Relaxed structures: Mg2SiO4

Biaxial strain was applied to Mg2SiO4 in the (001) plane. Positive strain is tensile. The atoms and the rest of the lattice relaxed, so that the only stress is the imposed one.

Mg2SiO4 (Fd-3m), relaxed in PBEsol (GPAW):
{"group": "Fd-3m", "origin": 2, "cell": {"a": 8.098}, "sites": [["Mg", "16c", 0, 0, 0], ["O", "32e", 0.0052, 0.0052, 0.7448], ["Si", "8b", 0.125, 0.125, 0.625]]}

Mg2SiO4 (Fd-3m), -1% biaxial strain in the (001) plane, relaxed in PBEsol (GPAW):
{"group": "I4_1/amd", "origin": 2, "cell": {"a": 5.669, "c": 8.155}, "sites": [["Mg", "8c", 0, 0, 0], ["O", "16h", 0, 0.0106, 0.2545], ["Si", "4b", 0, 0.25, 0.375]]}

Mg2SiO4 (Fd-3m), -2% biaxial strain in the (001) plane, relaxed in PBEsol (GPAW):
{"group": "I4_1/amd", "origin": 2, "cell": {"a": 5.612, "c": 8.214}, "sites": [["Mg", "8c", 0, 0, 0], ["O", "16h", 0, 0.0108, 0.2538], ["Si", "4b", 0, 0.25, 0.375]]}

Mg2SiO4 (Fd-3m), -3% biaxial strain in the (001) plane, relaxed in PBEsol (GPAW):
{"group": "I4_1/amd", "origin": 2, "cell": {"a": 5.555, "c": 8.273}, "sites": [["Mg", "8c", 0, 0, 0], ["O", "16h", 0, 0.0112, 0.2531], ["Si", "4b", 0, 0.25, 0.375]]}

Mg2SiO4 (Fd-3m), -3% biaxial strain in the (001) plane, other dimensions held, relaxed in PBEsol (GPAW):
{"group": "I4_1/amd", "origin": 2, "cell": {"a": 5.555, "c": 8.098}, "sites": [["Mg", "8c", 0, 0, 0], ["O", "16h", 0, 0.0102, 0.253], ["Si", "4b", 0, 0.25, 0.375]]}
